Relaxed structures: La3Cu4Ga4

In La3Cu4Ga4, every Ga atom was replaced by In or Sn. Each began in the structure of La3Cu4Ga4, and the atoms and the lattice relaxed within its symmetry.

La3Cu4Ga4 (I-43m), relaxed in PBEsol (Quantum ESPRESSO):
{"group": "I-43m", "cell": {"a": 7.536}, "sites": [["Cu", "8c", 0.1229, 0.1229, 0.8771], ["Ga", "8c", 0.1971, 0.1971, 0.1971], ["La", "6b", 0, 0, 0.5]]}

La3Cu4Sn4 (I-43m), held on the lattice of La3Cu4Ga4, relaxed in r2SCAN (VASP):
{"group": "I-43m", "cell": {"a": 7.609}, "sites": [["Cu", "8c", 0.1155, 0.1155, 0.8845], ["La", "6b", 0, 0, 0.5], ["Sn", "8c", 0.2017, 0.2017, 0.2017]]}

La3Cu4Sn4 (I-43m), held on the lattice of La3Cu4Ga4, relaxed in PBEsol (Quantum ESPRESSO):
{"group": "I-43m", "cell": {"a": 7.536}, "sites": [["Cu", "8c", 0.1154, 0.1154, 0.8846], ["La", "6b", 0, 0, 0.5], ["Sn", "8c", 0.2023, 0.2023, 0.2023]]}
